Relaxed structures: SrGa2

In SrGa2, every Sr atom was replaced by Ca, La, Ce or Eu. Each began in the structure of SrGa2, and the atoms and the lattice relaxed within its symmetry.

CaGa2 (P6/mmm), unstable to distortion according to a learned potential, relaxed in PBEsol (VASP):
{"group": "P6/mmm", "cell": {"a": 4.318, "c": 3.985}, "sites": [["Ca", "1a", 0, 0, 0], ["Ga", "2d", "1/3", "2/3", 0.5]]}

EuGa2 (P6/mmm), spin-polarized, relaxed in PBEsol (VASP):
{"group": "P6/mmm", "cell": {"a": 4.368, "c": 3.926}, "sites": [["Eu", "1a", 0, 0, 0], ["Ga", "2d", "1/3", "2/3", 0.5]]}

LaGa2 (P6/mmm), held on the lattice of SrGa2, relaxed in PBEsol (VASP):
{"group": "P6/mmm", "cell": {"a": 4.291, "c": 4.712}, "sites": [["Ga", "2d", "1/3", "2/3", 0.5], ["La", "1a", 0, 0, 0]]}
